Crystal record: La4CrGa6Ge6 (Im-3m)

The starting structure is that of Tb4FeGa6Ge6 (Im-3m), with Fe replaced by Cr, and Tb replaced by La.

Method
VASP relaxed the atoms and the lattice in PBE, with PBE PAW potentials (Cr_pv, Ga_d, Ge_d, La), a 520 eV cutoff, Gaussian smearing of 0.1 eV and 4×4×4 k-points along the computed cell's own vectors. The spins are collinear and spin–orbit coupling is left out, so no moment has an orbital part. An atom's moment is the part within a sphere round it, so the atoms' moments needn't add up to the cell's. In a test, such moments on V to Ni lay typically 0.2 to 0.4 μB from measured ordered moments.

Computing times, on virtual CPUs of a shared Intel Xeon server
Method | k-points | Work | Runs | Total CPU time
PBE (VASP) | 4×4×4 | 1 cell of 17 atoms, relaxed | 3 | 69 min
A total includes any relaxation, mostly from another method's geometry, and further runs for band edges, spin states, other properties or references, whose cells and meshes can differ.

The PBE formation energy is against the pure elements, each relaxed by the same method, and has no fitted corrections. In a test on known compounds, such values lay typically 0.05 eV per atom from measured enthalpies, and over 0.18 in one case of ten. It doesn't show whether the crystal is stable against other compounds.

Structure
The crystal is cubic (Im-3m). Its 17-atom cell in JSON:
{"lattice_angstrom": [[-4.4626, 4.4626, 4.4626], [4.4626, -4.4626, 4.4626], [4.4626, 4.4626, -4.4626]], "species": ["Cr", "Ga", "Ga", "Ga", "Ga", "Ga", "Ga", "Ge", "Ge", "Ge", "Ge", "Ge", "Ge", "La", "La", "La", "La"], "fractional": [[0.0, 0.0, 0.0], [0.75, 0.5, 0.25], [0.5, 0.75, 0.25], [0.75, 0.25, 0.5], [0.25, 0.75, 0.5], [0.25, 0.5, 0.75], [0.5, 0.25, 0.75], [0.2941, 0.2941, 0.0], [0.0, 0.2941, 0.2941], [0.0, 0.7059, 0.7059], [0.7059, 0.7059, 0.0], [0.2941, 0.0, 0.2941], [0.7059, 0.0, 0.7059], [0.0, 0.0, 0.5], [0.5, 0.5, 0.5], [0.0, 0.5, 0.0], [0.5, 0.0, 0.0]]}

Spin moments in μB, in the same order of atoms:
PBE: 2.15 −0.01 −0.01 −0.01 −0.01 −0.01 −0.01 −0.03 −0.03 −0.03 −0.03 −0.03 −0.03 −0.03 −0.03 −0.03 −0.03

Results
Net spin moment of the 17-atom cell: PBE gives 1.74 μB
Formation energy: PBE gives −0.523 eV/atom
Volume: PBE gives 20.91 Å³ per atom

In PBE the state given has parallel spins, and no gap or one of under 0.1 eV. Its spins started with sizes of 3 μB on Cr. The crystal was relaxed from a start with parallel spins. No other order was tried, so the true one is left open. The relaxation kept the symmetry of the atoms and their starting spins. Any distortions of under 0.02 Å were then averaged out.